Relaxed structures: MoCo2

In strained MoCo2, one Mo atom in 8 was replaced by Ta or W. All runs used one cell of 24 atoms, in which the atoms and the lattice normal to the strained plane relaxed.

MoCo2 (I41/amd), under -1.2% of biaxial strain in the (001) plane, spin-polarized, relaxed in PBEsol (VASP):
{"group": "I4_1/amd", "origin": 2, "cell": {"a": 4.572, "c": 6.586}, "sites": [["Co", "8d", 0, 0, 0.5], ["Mo", "4a", 0, 0.25, 0.875]]}

Ta substituting for Mo in MoCo2 (I41/amd), under -1.2% of biaxial strain in the (001) plane, 1 in 8, spin-polarized, relaxed in PBEsol (VASP):
{"group": "I-42m", "cell": {"a": 6.466, "c": 13.229}, "sites": [["Co", "8i", 0.1248, 0.1248, 0.687], ["Co", "8i", 0.1257, 0.1257, 0.188], ["Co", "16j", 0.124, 0.3749, 0.0625], ["Mo", "2a", 0, 0, 0], ["Mo", "4d", 0, 0.5, 0.25], ["Mo", "8i", 0.2446, 0.2446, 0.8718], ["Ta", "2b", 0, 0, 0.5]]}

W substituting for Mo in MoCo2 (I41/amd), under -1.2% of biaxial strain in the (001) plane, 1 in 8, spin-polarized, relaxed in PBEsol (VASP):
{"group": "I-42m", "cell": {"a": 6.466, "c": 13.172}, "sites": [["Co", "8i", 0.1247, 0.1247, 0.6871], ["Co", "8i", 0.1251, 0.1251, 0.1876], ["Co", "16j", 0.1247, 0.3746, 0.5623], ["Mo", "2a", 0, 0, 0], ["Mo", "4d", 0, 0.5, 0.25], ["Mo", "8i", 0.2488, 0.2488, 0.8745], ["W", "2b", 0, 0, 0.5]]}
